Relaxed structures: InGaAs2

The amount of Ge in InGaAs2 was varied, by putting it in place of one As atom in cells of 32, 16 and 8 atoms. In each cell the atoms and the lattice relaxed.

Ge substituting for As in InGaAs2 (P-4m2), 6.25% Ge, relaxed in PBE (VASP):
{"group": "Fmm2", "cell": {"a": 16.844, "b": 16.846, "c": 12.022}, "sites": [["As", "4a", 0, 0, 0.2593], ["As", "8b", 0.25, 0.25, 0.2597], ["As", "8c", 0, 0.2498, 0.7588], ["As", "8d", 0.2497, 0, 0.2602], ["As", "16e", 0.1245, 0.1253, 0.4902], ["As", "16e", 0.1257, 0.1249, 0.9906], ["Ga", "8d", 0.1238, 0, 0.873], ["Ga", "8d", 0.1247, 0, 0.3751], ["Ga", "16e", 0.1248, 0.2497, 0.8749], ["Ge", "4a", 0, 0, 0.7613], ["In", "8c", 0, 0.1223, 0.6265], ["In", "8c", 0, 0.125, 0.1241], ["In", "16e", 0.2494, 0.1249, 0.6254]]}

Ge substituting for As in InGaAs2 (P-4m2), 12.5% Ge, relaxed in PBE (VASP):
16
Lattice="0 8.3833 0 0 0 -8.4435 -6.0299 -4.1916 -4.2217" pbc="T T T"
As -4.409 -0.006 -10.545
As -4.409 4.198 -10.545
As -1.621 2.096 -8.443
As -1.638 6.287 -8.443
As -4.409 -0.006 -6.342
Ga -3.015 2.096 -6.328
As -4.409 4.198 -6.342
Ga -2.99 6.287 -6.322
In -6.023 0.008 -4.222
As -1.608 2.096 -4.222
In -6.023 4.184 -4.222
In -0.003 4.245 -4.222
Ge -1.676 6.287 -4.222
In -0.003 8.33 -4.222
Ga -3.015 2.096 -2.115
Ga -2.99 6.287 -2.121

Ge substituting for As in InGaAs2 (P-4m2), 25% Ge, relaxed in PBE (VASP) (doubtful):
8
Lattice="0 4.0634 4.2555 0 4.0634 -4.2555 -6.1719 -4.0634 0" pbc="T T T"
As -4.528 0 -2.128
Ga -3.056 2.032 -2.143
In -6.124 0.029 0
As -1.705 2.032 0
In -6.124 4.034 0
Ge -1.739 6.095 0
As -4.528 0 2.128
Ga -3.056 2.032 2.143
